Relaxed structures: SnGe

In SnGe, one Sn atom in 14 was replaced by Ga or In. All runs used one cell of 28 atoms, in which the atoms and the lattice relaxed.

Ga substituting for Sn in SnGe (R-3m), 1 in 14, relaxed in PBEsol (GPAW):
{"group": "R3", "cell": {"a": 11.359, "c": 21.111}, "sites": [["Ga", "3a", 0, 0, 0.5045], ["Ge", "3a", 0, 0, 0.0134], ["Ge", "3a", 0, 0, 0.1298], ["Ge", "9b", 0.046, 0.8119, 0.6796], ["Ge", "9b", 0.0481, 0.8101, 0.7962], ["Ge", "9b", 0.1426, 0.4291, 0.0151], ["Ge", "9b", 0.1531, 0.4421, 0.1316], ["Sn", "3a", 0, 0, 0.6306], ["Sn", "9b", 0.0468, 0.8091, 0.3045], ["Sn", "9b", 0.0515, 0.8101, 0.1707], ["Sn", "9b", 0.1404, 0.4251, 0.5046], ["Sn", "9b", 0.1424, 0.4273, 0.6384]]}

In substituting for Sn in SnGe (R-3m), 1 in 14, relaxed in PBEsol (GPAW):
{"group": "R3", "cell": {"a": 11.411, "c": 21.217}, "sites": [["Ge", "3a", 0, 0, 0.7274], ["Ge", "3a", 0, 0, 0.8437], ["Ge", "9b", 0.0461, 0.8076, 0.511], ["Ge", "9b", 0.0466, 0.8104, 0.395], ["Ge", "9b", 0.1415, 0.4267, 0.7281], ["Ge", "9b", 0.145, 0.4311, 0.844], ["In", "3a", 0, 0, 0.2193], ["Sn", "3a", 0, 0, 0.3507], ["Sn", "9b", 0.0477, 0.8099, 0.0193], ["Sn", "9b", 0.0495, 0.811, 0.8857], ["Sn", "9b", 0.1406, 0.428, 0.2183], ["Sn", "9b", 0.1437, 0.4277, 0.3516]]}
